Relaxed structures: IrNiCuAl

In IrNiCuAl, every Ir atom was replaced by Co, Ru, Rh or Ag. Each began in the structure of IrNiCuAl, and the atoms and the lattice relaxed within its symmetry.

RuNiCuAl (P4mm), unstable to distortion according to a learned potential, relaxed in PBEsol (VASP):
{"group": "P4mm", "cell": {"a": 2.76, "c": 6.38}, "sites": [["Al", "1b", 0.5, 0.5, 0.2599], ["Cu", "1a", 0, 0, 0.0114], ["Ni", "1a", 0, 0, 0.4868], ["Ru", "1b", 0.5, 0.5, 0.7419]]}

CoNiCuAl (P4mm), held on the lattice of IrNiCuAl, spin-polarized, relaxed in PBEsol (VASP):
{"group": "P4mm", "cell": {"a": 2.926, "c": 5.724}, "sites": [["Al", "1b", 0.5, 0.5, 0.2618], ["Co", "1b", 0.5, 0.5, 0.7417], ["Cu", "1a", 0, 0, 0.9899], ["Ni", "1a", 0, 0, 0.5066]]}
